Relaxed structures: CsZnBiF6

Biaxial strain was applied to CsZnBiF6 in the (10-10) plane. Positive strain is tensile. The atoms and the rest of the lattice relaxed, so that the only stress is the imposed one.

CsZnBiF6 (P312), relaxed in r2SCAN:
{"group": "P312", "cell": {"a": 5.851, "c": 6.356}, "sites": [["Bi", "1d", "1/3", "2/3", 0.5], ["Cs", "1a", 0, 0, 0], ["F", "6l", 0.4014, 0.0282, 0.6833], ["Zn", "1f", "2/3", "1/3", 0.5]]}

CsZnBiF6 (P312), relaxed in PBEsol:
{"group": "P312", "cell": {"a": 5.846, "c": 6.31}, "sites": [["Bi", "1d", "1/3", "2/3", 0.5], ["Cs", "1a", 0, 0, 0], ["F", "6l", 0.4005, 0.0273, 0.6852], ["Zn", "1f", "2/3", "1/3", 0.5]]}

CsZnBiF6 (P312), relaxed in r2SCAN+D4:
{"group": "P312", "cell": {"a": 5.842, "c": 6.3}, "sites": [["Bi", "1d", "1/3", "2/3", 0.5], ["Cs", "1a", 0, 0, 0], ["F", "6l", 0.4013, 0.0284, 0.6849], ["Zn", "1f", "2/3", "1/3", 0.5]]}

CsZnBiF6 (P312), -0.5% biaxial strain in the (10-10) plane, relaxed in r2SCAN:
{"group": "C2", "cell": {"a": 5.822, "b": 10.195, "c": 6.324, "beta": 90.0}, "sites": [["Bi", "2b", 0, 0.3341, 0.5], ["Cs", "2a", 0, 0.0005, 0], ["F", "4c", 0.1113, 0.5145, 0.3149], ["F", "4c", 0.1716, 0.7986, 0.3158], ["F", "4c", 0.2124, 0.1866, 0.3171], ["Zn", "2b", 0, 0.6659, 0.5]]}

CsZnBiF6 (P312), -0.5% biaxial strain in the (10-10) plane, relaxed in PBEsol:
{"group": "C2", "cell": {"a": 5.817, "b": 10.18, "c": 6.278, "beta": 90.0}, "sites": [["Bi", "2b", 0, 0.334, 0.5], ["Cs", "2a", 0, 0.0005, 0], ["F", "4c", 0.1123, 0.5139, 0.3133], ["F", "4c", 0.1721, 0.7991, 0.3138], ["F", "4c", 0.212, 0.1867, 0.3148], ["Zn", "2b", 0, 0.666, 0.5]]}

CsZnBiF6 (P312), -1% biaxial strain in the (10-10) plane, relaxed in r2SCAN:
{"group": "C2", "cell": {"a": 5.793, "b": 10.253, "c": 6.292, "beta": 90.0}, "sites": [["Bi", "2b", 0, 0.3347, 0.5], ["Cs", "2a", 0, 0.0009, 0], ["F", "4c", 0.1097, 0.5149, 0.3131], ["F", "4c", 0.1708, 0.7979, 0.3149], ["F", "4c", 0.2101, 0.1868, 0.3173], ["Zn", "2b", 0, 0.6652, 0.5]]}

CsZnBiF6 (P312), -1% biaxial strain in the (10-10) plane, relaxed in PBEsol:
{"group": "C2", "cell": {"a": 5.788, "b": 10.233, "c": 6.247, "beta": 90.0}, "sites": [["Bi", "2b", 0, 0.3346, 0.5], ["Cs", "2a", 0, 0.0009, 0], ["F", "4c", 0.1112, 0.5142, 0.3118], ["F", "4c", 0.1713, 0.7985, 0.3128], ["F", "4c", 0.2102, 0.1868, 0.3147], ["Zn", "2b", 0, 0.6653, 0.5]]}

CsZnBiF6 (P312), -1.5% biaxial strain in the (10-10) plane, relaxed in r2SCAN:
{"group": "C2", "cell": {"a": 5.764, "b": 10.31, "c": 6.261, "beta": 90.0}, "sites": [["Bi", "2b", 0, 0.3353, 0.5], ["Cs", "2a", 0, 0.0013, 0], ["F", "4c", 0.108, 0.5153, 0.3113], ["F", "4c", 0.17, 0.7972, 0.3139], ["F", "4c", 0.2078, 0.1869, 0.3175], ["Zn", "2b", 0, 0.6645, 0.5]]}

CsZnBiF6 (P312), -1.5% biaxial strain in the (10-10) plane, relaxed in PBEsol:
{"group": "C2", "cell": {"a": 5.759, "b": 10.286, "c": 6.215, "beta": 90.0}, "sites": [["Bi", "2b", 0, 0.3351, 0.5], ["Cs", "2a", 0, 0.0013, 0], ["F", "4c", 0.11, 0.5145, 0.3103], ["F", "4c", 0.1705, 0.798, 0.3118], ["F", "4c", 0.2084, 0.187, 0.3147], ["Zn", "2b", 0, 0.6647, 0.5]]}

CsZnBiF6 (P312), -1.5% biaxial strain in the (10-10) plane, relaxed in r2SCAN+D4:
{"group": "C2", "cell": {"a": 5.754, "b": 10.297, "c": 6.206, "beta": 90.0}, "sites": [["Bi", "2b", 0, 0.3354, 0.5], ["Cs", "2a", 0, 0.0011, 0], ["F", "4c", 0.1074, 0.5154, 0.3093], ["F", "4c", 0.1699, 0.7972, 0.3123], ["F", "4c", 0.2077, 0.1869, 0.316], ["Zn", "2b", 0, 0.6645, 0.5]]}

CsZnBiF6 (P312), -1.5% biaxial strain in the (10-10) plane, other dimensions held, relaxed in r2SCAN:
{"group": "C2", "cell": {"a": 5.764, "b": 10.135, "c": 6.261, "beta": 90.0}, "sites": [["Bi", "2b", 0, 0.3344, 0.5], ["Cs", "2a", 0, 0.0005, 0], ["F", "4c", 0.1116, 0.515, 0.3114], ["F", "4c", 0.1701, 0.7989, 0.3131], ["F", "4c", 0.211, 0.1858, 0.315], ["Zn", "2b", 0, 0.6656, 0.5]]}

CsZnBiF6 (P312), -1.5% biaxial strain in the (10-10) plane, other dimensions held, relaxed in PBEsol:
{"group": "C2", "cell": {"a": 5.759, "b": 10.126, "c": 6.215, "beta": 90.0}, "sites": [["Bi", "2b", 0, 0.3343, 0.5], ["Cs", "2a", 0, 0.0005, 0], ["F", "4c", 0.1127, 0.5144, 0.31], ["F", "4c", 0.1706, 0.7994, 0.311], ["F", "4c", 0.2107, 0.1859, 0.3125], ["Zn", "2b", 0, 0.6657, 0.5]]}
